Relaxed structures: Ga2S2Te

In Ga2S2Te, every Ga atom was replaced by Al or In. Each began in the structure of Ga2S2Te, and the atoms and the lattice relaxed within its symmetry.

Ga2S2Te (I41md), relaxed in TPSS (VASP):
{"group": "I4_1md", "cell": {"a": 7.174, "c": 10.301}, "sites": [["Ga", "8b", 0, 0.2774, 0.0892], ["S", "8b", 0, 0.24, 0.8662], ["Te", "4a", 0, 0, 0.2477]]}

Al2S2Te (I41md), relaxed in TPSS (VASP):
{"group": "I4_1md", "cell": {"a": 7.122, "c": 10.215}, "sites": [["Al", "8b", 0, 0.2818, 0.089], ["S", "8b", 0, 0.2391, 0.8668], ["Te", "4a", 0, 0, 0.2469]]}

In2S2Te (I41md), relaxed in PBEsol (GPAW):
{"group": "I4_1md", "cell": {"a": 7.508, "c": 10.924}, "sites": [["In", "8b", 0, 0.2713, 0.0889], ["S", "8b", 0, 0.2449, 0.8634], ["Te", "4a", 0, 0, 0.2538]]}

In2S2Te (I41md), relaxed in TPSS (VASP):
{"group": "I4_1md", "cell": {"a": 7.697, "c": 11.243}, "sites": [["In", "8b", 0, 0.2721, 0.0888], ["S", "8b", 0, 0.2395, 0.867], ["Te", "4a", 0, 0, 0.2468]]}

Al2S2Te (I41md), held on the lattice of Ga2S2Te, relaxed in PBEsol (GPAW):
{"group": "I4_1md", "cell": {"a": 7.075, "c": 10.17}, "sites": [["Al", "8b", 0, 0.2815, 0.0891], ["S", "8b", 0, 0.2418, 0.8656], ["Te", "4a", 0, 0, 0.249]]}

Al2S2Te (I41md), held on the lattice of Ga2S2Te, relaxed in TPSS (VASP):
{"group": "I4_1md", "cell": {"a": 7.177, "c": 10.301}, "sites": [["Al", "8b", 0, 0.2821, 0.089], ["S", "8b", 0, 0.237, 0.8682], ["Te", "4a", 0, 0, 0.244]]}
